Relaxed structures: RuO4

Hydrostatic pressure was applied to RuO4. The atoms and the lattice relaxed at each pressure.

RuO4 (I-42m), relaxed in rVV10 (our DFT code):
{"group": "I-42m", "cell": {"a": 4.353, "c": 8.009}, "sites": [["O", "8i", 0.2272, 0.2272, 0.8775], ["Ru", "2a", 0, 0, 0]]}

RuO4 (I-42m), relaxed in r2SCAN+D3(BJ) (our DFT code):
{"group": "I-42m", "cell": {"a": 4.334, "c": 8.007}, "sites": [["O", "8i", 0.2247, 0.2247, 0.8793], ["Ru", "2a", 0, 0, 0]]}

RuO4 (I-42m), relaxed in LDA (VASP):
{"group": "I-42m", "cell": {"a": 4.179, "c": 7.727}, "sites": [["O", "8i", 0.2334, 0.2334, 0.8747], ["Ru", "2a", 0, 0, 0]]}

RuO4 (I-42m), relaxed in vdW-DF3-opt2 (Quantum ESPRESSO):
{"group": "I-42m", "cell": {"a": 4.353, "c": 8.045}, "sites": [["O", "8i", 0.226, 0.226, 0.8786], ["Ru", "2a", 0, 0, 0]]}

RuO4 (I-42m), relaxed in vdW-DF-C09 (SIESTA):
{"group": "I-42m", "cell": {"a": 4.258, "c": 8.053}, "sites": [["O", "8i", 0.2323, 0.2323, 0.8778], ["Ru", "2a", 0, 0, 0]]}

RuO4 (I-42m), at 1.5 GPa, relaxed in HSE06+D3 (VASP):
{"group": "I-42m", "cell": {"a": 4.34, "c": 7.915}, "sites": [["O", "8i", 0.2227, 0.2227, 0.8791], ["Ru", "2a", 0, 0, 0]]}

RuO4 (I-42m), at 1.5 GPa, relaxed in rVV10 (our DFT code):
{"group": "I-42m", "cell": {"a": 4.224, "c": 7.88}, "sites": [["O", "8i", 0.234, 0.234, 0.8757], ["Ru", "2a", 0, 0, 0]]}

RuO4 (I-42m), at 1.5 GPa, relaxed in r2SCAN+D3(BJ) (our DFT code):
{"group": "I-42m", "cell": {"a": 4.198, "c": 7.857}, "sites": [["O", "8i", 0.2319, 0.2319, 0.8771], ["Ru", "2a", 0, 0, 0]]}

RuO4 (I-42m), at 1.5 GPa, relaxed in LDA (VASP):
{"group": "I-42m", "cell": {"a": 4.08, "c": 7.636}, "sites": [["O", "8i", 0.239, 0.239, 0.8733], ["Ru", "2a", 0, 0, 0]]}

RuO4 (I-42m), at 1.5 GPa, relaxed in vdW-DF3-opt2 (Quantum ESPRESSO):
{"group": "I-42m", "cell": {"a": 4.211, "c": 7.889}, "sites": [["O", "8i", 0.2335, 0.2335, 0.8764], ["Ru", "2a", 0, 0, 0]]}

RuO4 (I-42m), at 1.5 GPa, relaxed in vdW-DF-C09 (SIESTA):
{"group": "I-42m", "cell": {"a": 4.15, "c": 7.898}, "sites": [["O", "8i", 0.2383, 0.2383, 0.8755], ["Ru", "2a", 0, 0, 0]]}

RuO4 (I-42m), at 3 GPa, relaxed in HSE06+D3 (VASP):
{"group": "I-42m", "cell": {"a": 4.227, "c": 7.792}, "sites": [["O", "8i", 0.2285, 0.2285, 0.8773], ["Ru", "2a", 0, 0, 0]]}

RuO4 (I-42m), at 3 GPa, relaxed in rVV10 (our DFT code):
{"group": "I-42m", "cell": {"a": 4.143, "c": 7.794}, "sites": [["O", "8i", 0.2385, 0.2385, 0.8744], ["Ru", "2a", 0, 0, 0]]}

RuO4 (I-42m), at 3 GPa, relaxed in r2SCAN+D3(BJ) (our DFT code):
{"group": "I-42m", "cell": {"a": 4.115, "c": 7.759}, "sites": [["O", "8i", 0.2365, 0.2365, 0.8757], ["Ru", "2a", 0, 0, 0]]}

RuO4 (I-42m), at 3 GPa, relaxed in LDA (VASP):
{"group": "I-42m", "cell": {"a": 4.013, "c": 7.571}, "sites": [["O", "8i", 0.2429, 0.2429, 0.8723], ["Ru", "2a", 0, 0, 0]]}

RuO4 (I-42m), at 3 GPa, relaxed in vdW-DF3-opt2 (Quantum ESPRESSO):
{"group": "I-42m", "cell": {"a": 4.125, "c": 7.789}, "sites": [["O", "8i", 0.2383, 0.2383, 0.8749], ["Ru", "2a", 0, 0, 0]]}

RuO4 (I-42m), at 3 GPa, relaxed in vdW-DF-C09 (SIESTA):
{"group": "I-42m", "cell": {"a": 4.078, "c": 7.801}, "sites": [["O", "8i", 0.2425, 0.2425, 0.874], ["Ru", "2a", 0, 0, 0]]}

RuO4 (I-42m), at 6 GPa, relaxed in HSE06+D3 (VASP):
{"group": "I-42m", "cell": {"a": 4.084, "c": 7.643}, "sites": [["O", "8i", 0.2364, 0.2364, 0.8752], ["Ru", "2a", 0, 0, 0]]}

RuO4 (I-42m), at 6 GPa, relaxed in rVV10 (our DFT code):
{"group": "I-42m", "cell": {"a": 4.034, "c": 7.671}, "sites": [["O", "8i", 0.2447, 0.2447, 0.8726], ["Ru", "2a", 0, 0, 0]]}

RuO4 (I-42m), at 6 GPa, relaxed in r2SCAN+D3(BJ) (our DFT code):
{"group": "I-42m", "cell": {"a": 4.005, "c": 7.624}, "sites": [["O", "8i", 0.2428, 0.2428, 0.8737], ["Ru", "2a", 0, 0, 0]]}

RuO4 (I-42m), at 6 GPa, relaxed in LDA (VASP):
{"group": "I-42m", "cell": {"a": 3.92, "c": 7.469}, "sites": [["O", "8i", 0.2485, 0.2485, 0.8707], ["Ru", "2a", 0, 0, 0]]}

RuO4 (I-42m), at 6 GPa, relaxed in vdW-DF3-opt2 (Quantum ESPRESSO):
{"group": "I-42m", "cell": {"a": 4.011, "c": 7.652}, "sites": [["O", "8i", 0.2449, 0.2449, 0.8728], ["Ru", "2a", 0, 0, 0]]}

RuO4 (I-42m), at 6 GPa, relaxed in vdW-DF-C09 (SIESTA):
{"group": "I-42m", "cell": {"a": 3.978, "c": 7.655}, "sites": [["O", "8i", 0.2483, 0.2483, 0.8717], ["Ru", "2a", 0, 0, 0]]}
